Relaxed structures: MoPt2

Films of MoPt2 with (001) faces were cut to different thicknesses. Each has the bulk's composition, and bare surfaces. The in-plane lattice was held at the bulk's, and all atoms relaxed.

The (001) surface of MoPt2 (Immm), 4.1 Å film, relaxed in r2SCAN (VASP):
3
Lattice="3.9578 0 0 0 2.7631 0 0 0 15.7014" pbc="T T F"
Pt 0 0 6.458
Mo 1.979 1.382 7.851
Pt 0 0 9.243

The (001) surface of MoPt2 (Immm), 4.1 Å film, relaxed in LDA (SIESTA):
3
Lattice="3.9122 0 0 0 2.731 0 0 0 15.7014" pbc="T T F"
Pt 0 0 6.503
Mo 1.956 1.366 7.851
Pt 0 0 9.198

The (001) surface of MoPt2 (Immm), 8.3 Å film, relaxed in r2SCAN (VASP):
6
Lattice="3.9578 0 0 0 2.7631 0 0 0 19.8313" pbc="T T F"
Pt 0 0 6.542
Mo 1.979 1.382 7.858
Pt 0 0 9.222
Pt 1.979 1.382 10.609
Mo 0 0 11.973
Pt 1.979 1.382 13.29

The (001) surface of MoPt2 (Immm), 8.3 Å film, relaxed in LDA (SIESTA):
6
Lattice="3.9122 0 0 0 2.731 0 0 0 19.8313" pbc="T T F"
Pt 0 0 6.585
Mo 1.956 1.366 7.878
Pt 0 0 9.235
Pt 1.956 1.366 10.596
Mo 0 0 11.954
Pt 1.956 1.366 13.246

The (001) surface of MoPt2 (Immm), 12.4 Å film, relaxed in r2SCAN (VASP):
9
Lattice="3.9578 0 0 0 2.7631 0 0 0 23.9612" pbc="T T F"
Pt 0 0 6.523
Mo 1.979 1.382 7.821
Pt 0 0 9.218
Pt 1.979 1.382 10.624
Mo 0 0 11.981
Pt 1.979 1.382 13.337
Pt 0 0 14.744
Mo 1.979 1.382 16.141
Pt 0 0 17.438

The (001) surface of MoPt2 (Immm), 12.4 Å film, relaxed in LDA (SIESTA):
9
Lattice="3.9122 0 0 0 2.731 0 0 0 23.9612" pbc="T T F"
Pt 0 0 6.592
Mo 1.956 1.366 7.869
Pt 0 0 9.253
Pt 1.956 1.366 10.639
Mo 0 0 11.981
Pt 1.956 1.366 13.322
Pt 0 0 14.708
Mo 1.956 1.366 16.092
Pt 0 0 17.369

The (001) surface of MoPt2 (Immm), 16.5 Å film, relaxed in r2SCAN (VASP):
12
Lattice="3.9578 0 0 0 2.7631 0 0 0 28.0911" pbc="T T F"
Pt 0 0 6.515
Mo 1.979 1.382 7.808
Pt 0 0 9.203
Pt 1.979 1.382 10.609
Mo 0 0 11.953
Pt 1.979 1.382 13.32
Pt 0 0 14.771
Mo 1.979 1.382 16.138
Pt 0 0 17.482
Pt 1.979 1.382 18.888
Mo 0 0 20.283
Pt 1.979 1.382 21.576

The (001) surface of MoPt2 (Immm), 16.5 Å film, relaxed in LDA (SIESTA):
12
Lattice="3.9122 0 0 0 2.731 0 0 0 28.0911" pbc="T T F"
Pt 0 0 6.616
Mo 1.956 1.366 7.889
Pt 0 0 9.27
Pt 1.956 1.366 10.653
Mo 0 0 11.984
Pt 1.956 1.366 13.331
Pt 0 0 14.76
Mo 1.956 1.366 16.107
Pt 0 0 17.438
Pt 1.956 1.366 18.821
Mo 0 0 20.202
Pt 1.956 1.366 21.475
